Relaxed structures: NaH6TeO6F

One point defect at a time was put into NaH6TeO6F: H vacancy (site 1 of 2); H interstitial; F interstitial. The perfect cell has 30 atoms. Its lattice was held, and the atoms relaxed.

NaH6TeO6F (R3), relaxed in PBE (GPAW):
{"group": "R3", "cell": {"a": 6.116, "c": 13.499}, "sites": [["F", "3a", 0, 0, 0.4415], ["H", "9b", 0.0217, 0.5419, 0.5262], ["H", "9b", 0.1148, 0.4074, 0.0862], ["Na", "3a", 0, 0, 0.6213], ["O", "9b", 0.0133, 0.7419, 0.919], ["O", "9b", 0.0979, 0.3834, 0.746], ["Te", "3a", 0, 0, 0.9979]]}

A neutral H vacancy (site 1 of 2) in NaH6TeO6F (R3), 30-atom cell, spin-polarized, relaxed in PBE (GPAW):
29
Lattice="-3.0582 5.2969 0 3.0582 5.2969 0 0 -3.5313 -8.9993" pbc="T T T"
H 1.434 0.175 -7.872
H -0.928 1.212 -7.877
O -1.479 2.067 -7.94
O 2.043 3.052 -7.941
O -0.578 5.591 -7.906
H -0.533 -1.337 -7.843
F 0.044 0.011 -7.589
H 1.344 2.546 -6.355
H -1.5 2.871 -6.401
H 0.237 5.16 -6.39
O 0.883 2.157 -5.564
O -1.598 3.464 -5.603
O 0.808 4.932 -5.608
Na 0.034 -0.006 -5.026
Te 0.004 3.537 -4.51
O -1.026 4.795 -3.477
O -0.576 2.025 -3.427
O 1.581 3.795 -3.396
H -1.6 2.005 -3.31
H 2.151 2.942 -3.309
H -0.538 5.682 -3.338
F 0.007 7.082 -3.03
H 0.18 1.618 -1.971
H 1.513 4.633 -1.881
O 0.743 1.398 -1.164
O 1.411 5.227 -1.079
O -2.27 3.863 -0.952
Na -0.047 6.971 -0.689
Te -0.023 0.04 -0.033

A neutral H interstitial in NaH6TeO6F (R3), 30-atom cell, spin-polarized, relaxed in PBE (GPAW):
31
Lattice="-3.0582 5.2969 0 3.0582 5.2969 0 0 -3.5313 -8.9993" pbc="T T T"
O 2.075 3.048 -8.025
O -0.547 5.589 -8.027
H -0.503 -1.351 -7.9
H 1.488 0.252 -7.918
H -0.897 1.173 -7.855
O -1.467 2.024 -7.94
F 0.055 0.024 -7.57
H 1.429 2.515 -6.473
H -1.95 2.613 -6.461
H 0.296 5.26 -6.486
O 1.08 2.141 -5.616
O -2.168 3.068 -5.589
O 0.819 5.123 -5.648
Na 0.072 0.052 -5.129
H 0.475 7.686 -5.001
Te 0.116 3.56 -4.558
O 1.675 3.891 -3.457
O -0.387 1.977 -3.382
O -1.034 4.826 -3.427
H -0.582 5.73 -3.378
H -1.389 1.956 -3.254
H 2.235 3.033 -3.34
F 0.085 7.169 -3.218
H 0.326 1.681 -1.961
H -1.675 4.351 -1.978
H 1.58 4.714 -1.995
O -2.135 3.966 -1.164
O 1.49 5.3 -1.185
O 0.852 1.469 -1.121
Na 0.07 7.111 -0.613
Te 0.044 0.031 -0.114
